Relaxed structures: Ba3Ti4O9

In Ba3Ti4O9, one Ba atom in 6 (12-fold site) was replaced by Na or Cs. All runs used one cell of 32 atoms, in which the atoms and the lattice relaxed.

Ba3Ti4O9 (R-3m), spin-polarized, relaxed in r2SCAN:
{"group": "R-3m", "cell": {"a": 5.653, "c": 22.911}, "sites": [["Ba", "3a", 0, 0, 0], ["Ba", "6c", 0, 0, 0.4245], ["O", "9e", 0, 0.5, 0], ["O", "18h", 0.0098, 0.5049, 0.444], ["Ti", "6c", 0, 0, 0.1622], ["Ti", "6c", 0, 0, 0.2823]]}

Ba3Ti4O9 (R-3m), spin-polarized, relaxed in PBEsol (doubtful):
{"group": "R-3m", "cell": {"a": 5.58, "c": 22.697}, "sites": [["Ba", "3a", 0, 0, 0], ["Ba", "6c", 0, 0, 0.4246], ["O", "9e", 0, 0.5, 0], ["O", "18h", 0.0082, 0.5041, 0.4429], ["Ti", "6c", 0, 0, 0.1619], ["Ti", "6c", 0, 0, 0.2821]]}

Na substituting for Ba (12-fold site) in Ba3Ti4O9 (R-3m), 1 in 6, spin-polarized, relaxed in r2SCAN:
{"group": "R-3m", "cell": {"a": 5.61, "c": 45.842}, "sites": [["Ba", "3b", 0, 0, 0.5], ["Ba", "6c", 0, 0, 0.2125], ["Ba", "6c", 0, 0, 0.2886], ["Na", "3a", 0, 0, 0], ["O", "9d", 0, 0.5, 0.5], ["O", "9e", 0, 0.5, 0], ["O", "18h", 0.0092, 0.5046, 0.778], ["O", "18h", 0.013, 0.5065, 0.2774], ["Ti", "6c", 0, 0, 0.0806], ["Ti", "6c", 0, 0, 0.1411], ["Ti", "6c", 0, 0, 0.3576], ["Ti", "6c", 0, 0, 0.4186]]}

Na substituting for Ba (12-fold site) in Ba3Ti4O9 (R-3m), 1 in 6, spin-polarized, relaxed in PBEsol (doubtful):
{"group": "R-3m", "cell": {"a": 5.546, "c": 45.527}, "sites": [["Ba", "3b", 0, 0, 0.5], ["Ba", "6c", 0, 0, 0.2125], ["Ba", "6c", 0, 0, 0.2887], ["Na", "3a", 0, 0, 0], ["O", "9d", 0, 0.5, 0.5], ["O", "9e", 0, 0.5, 0], ["O", "18h", 0.0081, 0.5041, 0.7785], ["O", "18h", 0.0111, 0.5055, 0.2778], ["Ti", "6c", 0, 0, 0.0805], ["Ti", "6c", 0, 0, 0.1411], ["Ti", "6c", 0, 0, 0.3579], ["Ti", "6c", 0, 0, 0.4189]]}

Cs substituting for Ba (12-fold site) in Ba3Ti4O9 (R-3m), 1 in 6, spin-polarized, relaxed in r2SCAN:
{"group": "R-3m", "cell": {"a": 5.67, "c": 45.923}, "sites": [["Ba", "3b", 0, 0, 0.5], ["Ba", "6c", 0, 0, 0.2122], ["Ba", "6c", 0, 0, 0.2886], ["Cs", "3a", 0, 0, 0], ["O", "9d", 0, 0.5, 0.5], ["O", "9e", 0, 0.5, 0], ["O", "18h", 0.0099, 0.5049, 0.7787], ["O", "18h", 0.0166, 0.5083, 0.2762], ["Ti", "6c", 0, 0, 0.0814], ["Ti", "6c", 0, 0, 0.1413], ["Ti", "6c", 0, 0, 0.3578], ["Ti", "6c", 0, 0, 0.4191]]}

Cs substituting for Ba (12-fold site) in Ba3Ti4O9 (R-3m), 1 in 6, spin-polarized, relaxed in PBEsol (doubtful):
{"group": "R-3m", "cell": {"a": 5.608, "c": 45.533}, "sites": [["Ba", "3b", 0, 0, 0.5], ["Ba", "6c", 0, 0, 0.2121], ["Ba", "6c", 0, 0, 0.2886], ["Cs", "3a", 0, 0, 0], ["O", "9d", 0, 0.5, 0.5], ["O", "9e", 0, 0.5, 0], ["O", "18h", 0.0084, 0.5042, 0.779], ["O", "18h", 0.0153, 0.5076, 0.2767], ["Ti", "6c", 0, 0, 0.0813], ["Ti", "6c", 0, 0, 0.1413], ["Ti", "6c", 0, 0, 0.358], ["Ti", "6c", 0, 0, 0.4195]]}
